Trigonal ScHfZr3AlN2 from first principles

This crystal was derived from ScTi4AlN2 (P-6m2; itself made from Ti2AlN by substitution) by replacing Ti by Hf, then replacing 75% of the Hf by Zr in an ordered pattern.

Structure relaxed by PBEsol in the program GPAW. Relaxed separately: the machine-learned potential SevenNet-l3i5.

Computing times, on virtual CPUs of a shared server
Method | k-points | One run
PBEsol (GPAW) | 13×13×3 | 2.9 min on 8 CPUs
SevenNet-l3i5 | n/a | under 1 s on 1 CPU
One run is the wall time to compute the 8-atom cell from scratch, at fixed geometry with those k-points, plus any analysis of its bands, orbitals and charges, which differs between methods.

The density of states is a broadened average over interpolated bands, and can be 20% or more from the value at the Fermi level itself.

The crystal is trigonal, P3m1 (No. 156), with a = 3.225 Å, c = 14.910 Å. Its sites are N 1c (2/3, 1/3, 0.7374), 1c (2/3, 1/3, 0.2644); Al 1a (0, 0, 0.4987); Sc 1b (1/3, 2/3, 0.0003); Zr 1a (0, 0, 0.8226), 1b (1/3, 2/3, 0.6535), 1a (0, 0, 0.1774); Hf 1b (1/3, 2/3, 0.3456).

Property | Method and value
Formation energy (eV/atom) | PBEsol gives −1.086, SevenNet-l3i5 gives −1.037
Volume per atom (Å³) | PBEsol gives 16.79, SevenNet-l3i5 gives 17.01
Bulk modulus (GPa) | SevenNet-l3i5 gives 133
Density of states within 0.4 eV of E_F (states/eV per atom) | PBEsol gives 0.67

It has no band gap in PBEsol, and the states at the Fermi level are mainly Zr d and Sc d.

At 0 K, SevenNet-l3i5 finds no imaginary vibration in a supercell of 32 atoms.